Ni5Cu4 (I4/mmm)

The starting structure is a calculated one from the Alexandria database (agm003267000).

Method
PBEsol: plane-wave DFT (VASP), gave the structure
MACE-MPA-0: machine-learned potential, relaxed for itself
r2SCAN: meta-GGA DFT (VASP), at the PBEsol geometry

Computing times, on virtual CPUs of a shared Intel Xeon server
Method | k-points | One run
PBEsol (VASP) | 9×9×9 | not given
r2SCAN (VASP) | 9×9×9 | not given
MACE-MPA-0 | n/a | under 1 s on 1 CPU
PBEsol+DMFT (w2dynamics) | 10×10×10 | 7.1 min on 16 CPUs
One run is the wall time to compute the 9-atom cell from scratch, at fixed geometry with those k-points, plus any analysis of its bands, orbitals and charges, which differs between methods. DMFT's k-points and times are for primitive cells, which can have fewer atoms, and one run covers its bands and all the iterations of its loop.

The properties listed below are for a state with no moment on Ni. The density of states is a broadened average over interpolated bands, and can be 20% or more from the value at the Fermi level itself.

Structure
The crystal is tetragonal (I4/mmm). Its primitive cell in JSON:
{"lattice_angstrom": [[-3.7261, 3.7261, 1.7396], [3.7261, -3.7261, 1.7396], [3.7261, 3.7261, -1.7396]], "species": ["Ni", "Ni", "Ni", "Ni", "Ni", "Cu", "Cu", "Cu", "Cu"], "fractional": [[0.0, 0.0, 0.0], [0.3345, 0.3345, 0.669], [0.6655, 0.6655, 0.331], [0.3345, 0.6655, 0.0], [0.6655, 0.3345, 0.0], [0.0, 0.3307, 0.3307], [0.0, 0.6693, 0.6693], [0.3307, 0.0, 0.3307], [0.6693, 0.0, 0.6693]]}

Properties
Property | Method and value
Formation energy (eV/atom) | PBEsol gives 0.030, MACE-MPA-0 gives 0.028
Volume per atom (Å³) | PBEsol gives 10.73, MACE-MPA-0 gives 11.36
Bulk modulus (GPa) | MACE-MPA-0 gives 162
Density of states within 0.4 eV of E_F (states/eV per atom) | PBEsol gives 1.48, r2SCAN gives 1.34

It has no band gap in PBEsol, and the states at the Fermi level are mainly Ni d. Dynamical mean-field theory (PBEsol+DMFT in w2dynamics; U = 8.5 eV and J = 0.93 eV on Ni d) describes the paramagnet at 600 K. Such results depend on U and J. The paramagnet is a Fermi liquid. It has a mass enhancement of 2.1 and no large unscreened d moment.

Stability
At 0 K, MACE-MPA-0 finds no imaginary vibration in a supercell of 72 atoms. In PBEsol it is unstable against its elements.